Relaxed structures: YAl2

In YAl2, every Y atom was replaced by La or Lu. Each began in the structure of YAl2, and the atoms and the lattice relaxed within its symmetry.

LuAl2 (Fd-3m), held on the lattice of YAl2, relaxed in PBEsol:
{"group": "Fd-3m", "origin": 2, "cell": {"a": 7.807}, "sites": [["Al", "16c", 0, 0, 0], ["Lu", "8b", 0.125, 0.125, 0.625]]}

LuAl2 (Fd-3m), held on the lattice of YAl2, relaxed in r2SCAN:
{"group": "Fd-3m", "origin": 2, "cell": {"a": 7.854}, "sites": [["Al", "16c", 0, 0, 0], ["Lu", "8b", 0.125, 0.125, 0.625]]}
